Sn3VN (C2/m)

This crystal was built from Zr3TiN (C2/m) by replacing Ti by V, then replacing Zr by Sn.

How was it computed?
We optimised the atoms and lattice with plane-wave r2SCAN in VASP, keeping the symmetry. For comparison we relaxed it with PBEsol (Quantum ESPRESSO) and the machine-learned potential PET-OMAD-S.

Computing times, on virtual CPUs of a shared Intel Xeon server
Method | k-points | One run
r2SCAN (VASP) | 6×6×6 | not given
r2SCAN (GPAW) | 6×6×6 | 18 min on 8 CPUs
PBEsol (Quantum ESPRESSO) | 6×6×6 | not given
PET-OMAD-S | n/a | under 1 s on 1 CPU
PBEsol+DMFT (w2dynamics) | 6×6×6 | not given
One run is the wall time to compute the 10-atom cell from scratch, at fixed geometry with those k-points, plus any analysis of its bands, orbitals and charges, which differs between methods. DMFT's k-points and times are for primitive cells, which can have fewer atoms, and one run covers its bands and all the iterations of its loop.

An atom moved by 1.2 Å as the cell relaxed, so its bonds may not be those that it was built with. The cell's proportions changed by 55% as it relaxed. The density of states is a broadened average over interpolated bands, and can be 20% or more from the value at the Fermi level itself.

Where are the atoms?
Monoclinic, C2/m (No. 12), with a = 9.408 Å, b = 8.771 Å, c = 6.285 Å, β = 124.3°
N 4i (0.619, 0, 0.241)
V 4i (0.383, 0, 0.049)
Sn 4i (0.233, 0, 0.335), 8j (0.425, 0.310, 0.219)

What does the calculation predict?
Method | Formation energy (eV/atom) | Volume per atom (Å³) | Bulk modulus (GPa) | Density of states at E_F (states/eV per atom)
r2SCAN | 0.023 | 21.42 | n/a | 0.52
PBEsol | −0.061 | 20.80 | n/a | 0.56
PET-OMAD-S | −0.046 | 20.72 | 66 | n/a

It has no band gap in r2SCAN, and the states at the Fermi level are mainly V d and Sn p. Dynamical mean-field theory (PBEsol+DMFT in w2dynamics; U = 5.8 eV and J = 0.64 eV on V d; a static U of 6 eV on N p) describes the paramagnet at 600 K. Such results depend on U and J, and some true Mott insulators stay metals. The paramagnet is a Fermi liquid. It has a mass enhancement of 1.2 and no large unscreened d moment.

What is known of its stability?
At 0 K, PET-OMAD-S finds a vibration that is very soft or unstable. In r2SCAN it is unstable against its elements.